Relaxed structures: PbSO3

In PbSO3, every Pb atom was replaced by Sr or Sn. Each began in the structure of PbSO3, and the atoms and the lattice relaxed within its symmetry.

PbSO3 (P21/m), relaxed in TPSS (VASP):
{"group": "P2_1/m", "cell": {"a": 4.501, "b": 5.339, "c": 6.363, "beta": 106.26}, "sites": [["O", "2e", 0.27, 0.75, 0.871], ["O", "4f", 0.1967, 0.0224, 0.3263], ["Pb", "2e", 0.3553, 0.25, 0.7198], ["S", "2e", 0.0854, 0.25, 0.1716]]}

PbSO3 (P21/m), relaxed in LDA (SIESTA):
{"group": "P2_1/m", "cell": {"a": 4.428, "b": 5.225, "c": 6.154, "beta": 105.44}, "sites": [["O", "2e", 0.2783, 0.75, 0.8675], ["O", "4f", 0.1963, 0.0168, 0.3252], ["Pb", "2e", 0.3382, 0.25, 0.7239], ["S", "2e", 0.083, 0.25, 0.167]]}

SrSO3 (P21/m), relaxed in r2SCAN (VASP):
{"group": "P2_1/m", "cell": {"a": 4.432, "b": 5.274, "c": 6.29, "beta": 105.92}, "sites": [["O", "2e", 0.2826, 0.75, 0.8749], ["O", "4f", 0.1832, 0.0216, 0.3235], ["S", "2e", 0.076, 0.25, 0.1712], ["Sr", "2e", 0.3419, 0.25, 0.7219]]}

SrSO3 (P21/m), relaxed in TPSS (VASP):
{"group": "P2_1/m", "cell": {"a": 4.455, "b": 5.315, "c": 6.362, "beta": 106.32}, "sites": [["O", "2e", 0.2866, 0.75, 0.8786], ["O", "4f", 0.1813, 0.0213, 0.3233], ["S", "2e", 0.0745, 0.25, 0.1698], ["Sr", "2e", 0.3427, 0.25, 0.7208]]}

SrSO3 (P21/m), relaxed in LDA (SIESTA):
{"group": "P2_1/m", "cell": {"a": 4.335, "b": 5.145, "c": 6.089, "beta": 105.69}, "sites": [["O", "2e", 0.2954, 0.75, 0.8744], ["O", "4f", 0.1867, 0.0142, 0.3253], ["S", "2e", 0.0752, 0.25, 0.1652], ["Sr", "2e", 0.3381, 0.25, 0.7216]]}

SnSO3 (P21/m), relaxed in PBEsol (VASP):
{"group": "P2_1/m", "cell": {"a": 4.518, "b": 5.342, "c": 6.419, "beta": 108.58}, "sites": [["O", "2e", 0.25, 0.75, 0.8892], ["O", "4f", 0.2229, 0.0239, 0.3158], ["S", "2e", 0.1075, 0.25, 0.1592], ["Sn", "2e", 0.4112, 0.25, 0.7301]]}

SnSO3 (P21/m), relaxed in TPSS (VASP):
{"group": "P2_1/m", "cell": {"a": 4.63, "b": 5.447, "c": 6.685, "beta": 109.52}, "sites": [["O", "2e", 0.334, 0.75, 0.0929], ["O", "4f", 0.0768, 0.5269, 0.3045], ["S", "2e", 0.0353, 0.75, 0.152], ["Sn", "2e", 0.3025, 0.75, 0.7383]]}

SnSO3 (P21/m), relaxed in LDA (SIESTA):
{"group": "P2_1/m", "cell": {"a": 4.394, "b": 5.177, "c": 6.096, "beta": 105.77}, "sites": [["O", "2e", 0.2747, 0.75, 0.8677], ["O", "4f", 0.2064, 0.0153, 0.3282], ["S", "2e", 0.0889, 0.25, 0.1661], ["Sn", "2e", 0.3591, 0.25, 0.7218]]}

SnSO3 (P21/m), held on the lattice of PbSO3, relaxed in r2SCAN (VASP):
{"group": "P2_1/m", "cell": {"a": 4.506, "b": 5.341, "c": 6.353, "beta": 105.96}, "sites": [["O", "2e", 0.2416, 0.75, 0.8838], ["O", "4f", 0.2194, 0.0251, 0.3179], ["S", "2e", 0.11, 0.25, 0.1634], ["Sn", "2e", 0.4233, 0.25, 0.7339]]}

SnSO3 (P21/m), held on the lattice of PbSO3, relaxed in PBEsol (VASP):
{"group": "P2_1/m", "cell": {"a": 4.474, "b": 5.319, "c": 6.316, "beta": 105.92}, "sites": [["O", "2e", 0.2507, 0.75, 0.8801], ["O", "4f", 0.2163, 0.0232, 0.3215], ["S", "2e", 0.1054, 0.25, 0.1647], ["Sn", "2e", 0.4076, 0.25, 0.7299]]}

SnSO3 (P21/m), held on the lattice of PbSO3, relaxed in TPSS (VASP):
{"group": "P2_1/m", "cell": {"a": 4.501, "b": 5.34, "c": 6.363, "beta": 106.25}, "sites": [["O", "2e", 0.2501, 0.75, 0.8857], ["O", "4f", 0.2162, 0.0232, 0.319], ["S", "2e", 0.1069, 0.25, 0.1624], ["Sn", "2e", 0.4156, 0.25, 0.7331]]}

SnSO3 (P21/m), held on the lattice of PbSO3, relaxed in LDA (SIESTA):
{"group": "P2_1/m", "cell": {"a": 4.427, "b": 5.226, "c": 6.153, "beta": 105.42}, "sites": [["O", "2e", 0.2684, 0.75, 0.868], ["O", "4f", 0.2077, 0.0173, 0.3296], ["S", "2e", 0.0923, 0.25, 0.168], ["Sn", "2e", 0.3672, 0.25, 0.7207]]}
